Relaxed structures: TiNb3CN3

Films of TiNb3CN3 with (11-20) faces were cut to different thicknesses. Each has the bulk's composition, and bare surfaces. The in-plane lattice was held at the bulk's, and all atoms relaxed.

The (11-20) surface of TiNb3CN3 (R3m), 4.6 Å film, relaxed in PBEsol (VASP):
24
Lattice="10.2309 -0.0002 0 -0.9291 5.2588 0 0 0 16.0828" pbc="T T F"
C 6.967 3.951 6.438
N -0.415 2.664 6.49
N 2.363 1.3 6.581
N 4.112 5.23 6.56
Nb 8.854 0.702 6.653
Nb 5.986 1.957 6.661
Ti 3.285 3.301 6.681
Nb 0.473 4.553 6.71
N 10.21 0.018 8.041
Ti 3.708 0.637 8.041
C 7.418 1.329 8.041
Nb 1.01 1.959 8.041
N 4.581 2.625 8.041
Nb 8.324 3.323 8.041
N 1.987 3.92 8.041
Nb 5.554 4.604 8.041
Nb 8.854 0.702 9.43
Nb 5.986 1.957 9.422
Ti 3.285 3.301 9.402
Nb 0.473 4.553 9.373
N 2.363 1.3 9.501
N 4.112 5.23 9.522
N -0.415 2.664 9.593
C 6.967 3.951 9.644

The (11-20) surface of TiNb3CN3 (R3m), 6.2 Å film, relaxed in PBEsol (VASP):
32
Lattice="10.2309 -0.0002 0 -0.9291 5.2588 0 0 0 17.6241" pbc="T T F"
N -0.416 2.617 6.415
C 6.954 3.92 6.418
N 2.366 1.35 6.611
N 4.1 5.239 6.583
Nb 8.898 0.714 6.662
Nb 5.999 1.966 6.681
Nb 0.432 4.464 6.704
Ti 3.266 3.346 6.754
Ti 3.683 0.669 7.913
Nb 8.339 3.29 7.908
Nb 5.597 4.607 7.942
N -0.005 0.024 8.033
C 7.443 1.312 8.02
Nb 0.981 1.973 7.959
N 4.594 2.616 8.02
N 1.951 3.963 8.068
N 2.415 1.333 9.556
N -0.469 2.653 9.591
C 6.979 3.942 9.604
N 4.13 5.245 9.604
Nb 8.804 0.66 9.716
Nb 6.061 1.977 9.682
Ti 3.219 3.298 9.712
Nb 0.516 4.602 9.665
Ti 3.731 0.717 10.87
Nb 0.897 1.834 10.92
Nb 5.534 4.595 10.944
N 4.565 2.61 11.042
Nb 8.434 3.343 10.962
N 1.902 3.979 11.014
C 7.418 1.291 11.206
N -0.88 5.247 11.209

The (11-20) surface of TiNb3CN3 (R3m), 7.7 Å film, relaxed in PBEsol (VASP):
40
Lattice="10.2309 -0.0002 0 -0.9291 5.2588 0 0 0 19.1655" pbc="T T F"
N -0.434 2.592 6.337
C 6.957 3.936 6.453
N 4.087 5.241 6.524
Nb 8.913 0.728 6.637
N 2.373 1.318 6.67
Nb 5.944 1.896 6.684
Ti 3.275 3.404 6.744
Nb 0.41 4.433 6.675
Ti 3.68 0.67 7.944
Nb 0.953 2.034 7.873
Nb 8.356 3.289 7.853
Nb 5.586 4.594 7.91
N 0.022 0.029 8.047
C 7.428 1.315 8.001
N 4.59 2.616 8.052
N 1.964 3.974 8.076
Nb 8.771 0.624 9.583
N 2.342 1.348 9.583
Nb 6.064 2.022 9.583
N -0.416 2.643 9.583
Ti 3.292 3.255 9.583
C 6.999 3.934 9.583
Nb 0.589 4.61 9.583
N 4.147 5.226 9.583
N 0.022 0.029 11.119
N 4.59 2.616 11.113
N 1.964 3.974 11.089
Ti 3.68 0.67 11.222
C 7.428 1.315 11.164
Nb 0.953 2.034 11.293
Nb 8.356 3.289 11.313
Nb 5.586 4.594 11.255
Ti 3.275 3.404 12.422
Nb 8.913 0.728 12.528
N 2.373 1.318 12.495
Nb 5.944 1.896 12.481
Nb 0.41 4.433 12.491
N 4.087 5.241 12.642
C 6.957 3.936 12.712
N -0.434 2.592 12.828
